Rb3CoNiO4 (Cmcm)

The starting structure is that of K3Ni2O4 (Cmcm), with the Ni on one of its sites replaced by Co, and K replaced by Rb.

Method
VASP relaxed the atoms and the lattice in PBE+U, with PBE PAW potentials (O, Co, Ni_pv, Rb_sv), a 520 eV cutoff, Gaussian smearing of 0.05 eV, U = 3.32 eV on Co d, U = 6.2 eV on Ni d and 4×4×2 k-points along the computed cell's own vectors. r2SCAN was run once at that geometry, with no U, from the same starting spins. The spins are collinear and spin–orbit coupling is left out, so no moment has an orbital part. An atom's moment is the part within a sphere round it, so the atoms' moments needn't add up to the cell's. In a test, such moments on V to Ni lay typically 0.2 to 0.4 μB from measured ordered moments. In a test, a search of spin orders like the one below ended with antiparallel spins for three in four known antiferromagnets, and with parallel ones for seven in eight ferromagnets.

Computing times, on virtual CPUs of a shared Intel Xeon server
Method | k-points | Work | Runs | Total CPU time
PBE+U (VASP) | 4×4×2 | 1 cell of 18 atoms, relaxed | 16 | 16 h
r2SCAN (VASP) | 4×4×2 | 1 cell of 18 atoms, fixed geometry | 1 | 57 min
A total includes any relaxation, mostly from another method's geometry, and further runs for band edges, spin states, other properties or references, whose cells and meshes can differ.

The PBE+U formation energy is against the pure elements, each relaxed by the same method but with no U on Co or Ni. It includes the fitted corrections of Wang et al. (2021) that the Materials Project uses: −0.687 eV for each O, −1.638 eV for each Co and −2.541 eV for each Ni. In a test on known compounds, such values lay typically 0.05 eV per atom from measured enthalpies, and over 0.18 in one case of ten. It doesn't show whether the crystal is stable against other compounds.

Structure
The crystal is orthorhombic, Cmcm (No. 63), with a = 6.339 Å, b = 9.636 Å, c = 10.893 Å. These and the sites are of the conventional cell, and the computed one has 18 atoms.

Element | Site | Position | Spin moment in PBE+U (μB) | Spin moment in r2SCAN (μB)
O | 16h | 0.3048, 0.0531, 0.1236 | 0.04 | 0.07
Co | 4c | 0, 0.5503, 1/4 | 1.80 | 1.62
Ni | 4b | 0, 1/2, 0 | 0.02 | 0.09
Rb | 4c | 0, 0.2009, 1/4 | 0.00 | 0.00
Rb | 8f | 0, 0.1546, 0.5725 | 0.00 | 0.00

Results
Property | Method and value
Net spin moment of the 18-atom cell | PBE+U gives 4.00 μB, r2SCAN gives 4.00 μB
Formation energy | PBE+U gives −1.390 eV/atom
Volume | PBE+U gives 18.48 Å³ per atom

In PBE+U the state given has parallel spins, and a gap at the computed k-points. Its spins started with sizes of 0.6 μB on Co and 1 μB on Ni. The crystal was first relaxed from a start with parallel spins, and one other pattern of signs was then tried at that geometry. The first state is the one given. The other had antiparallel spins that cancel, and lay 151 meV per atom of Co above it. An order that wasn't tried may lie lower. The relaxation kept the symmetry of the atoms and their starting spins. Any distortions of under 0.02 Å were then averaged out.